Rb3KC4O4 (Amm2)

This crystal was derived from KCO (I4/mmm) by replacing 75% of the K by Rb in an ordered pattern.

Method
Structure relaxed by HSE06 in the program VASP. Relaxed separately: r2SCAN (VASP) and the machine-learned potential SevenNet-0.

Computing times, on virtual CPUs of a shared Intel Xeon server
Method | k-points | One run
HSE06 (VASP) | 3×3×3 | 8.7 min on 8 CPUs
r2SCAN (VASP) | 5×5×5 | 4.6 min on 2 CPUs
SCAN (VASP) | 5×5×5 | 10 min on 1 CPU
HSE12 (VASP) | 3×3×3 | 4 min on 6 CPUs
SevenNet-0 | n/a | under 1 s on 1 CPU
One run is the wall time to compute the 12-atom cell from scratch, at fixed geometry with those k-points, plus any analysis of its bands, orbitals and charges, which differs between methods. Semilocal runs correct the energies, forces and stresses of HSE06 (VASP) for a coarse k-mesh, and a single run's time leaves them out.

A machine-learned potential finds that this structure, once disturbed, distorts and gains at least 6 meV per atom. The formation energy's elemental references include diamond-cubic C. The HSE06 k-mesh is coarse, which can put its gap about 0.05 eV off.

Structure
{"space_group": "Amm2 (No. 38)", "abc_angstrom": [5.83, 5.831, 13.044], "angles": [90, 90, 90], "sites": [["C", "2a", 0, 0, 0.4513], ["C", "2b", 0.5, 0, 0.9565], ["C", "2b", 0.5, 0, 0.0505], ["C", "2a", 0, 0, 0.5453], ["O", "2a", 0, 0, 0.3518], ["O", "2b", 0.5, 0, 0.8569], ["O", "2b", 0.5, 0, 0.1501], ["O", "2a", 0, 0, 0.6448], ["Rb", "2a", 0, 0, 0.1391], ["Rb", "2b", 0.5, 0, 0.6403], ["K", "2b", 0.5, 0, 0.3542], ["Rb", "2a", 0, 0, 0.8591]]}

Properties
Property | HSE06 | r2SCAN | SevenNet-0
Band gap (eV) | 3.39 | 2.78 | n/a
Formation energy (eV/atom) | −0.847 | −0.962 | −0.969
Volume per atom (Å³) | 18.48 | 18.01 | 22.25
Bulk modulus (GPa) | n/a | n/a | 19
Harmonic-mean electron mass (m_e) | n/a | 0.633 | n/a

In HSE06 the gap is nearly direct in this ordered cell; the conduction edge is mainly Rb s, C p and O s.

Stability
At 0 K, SevenNet-0 finds no imaginary vibration in a supercell of 48 atoms.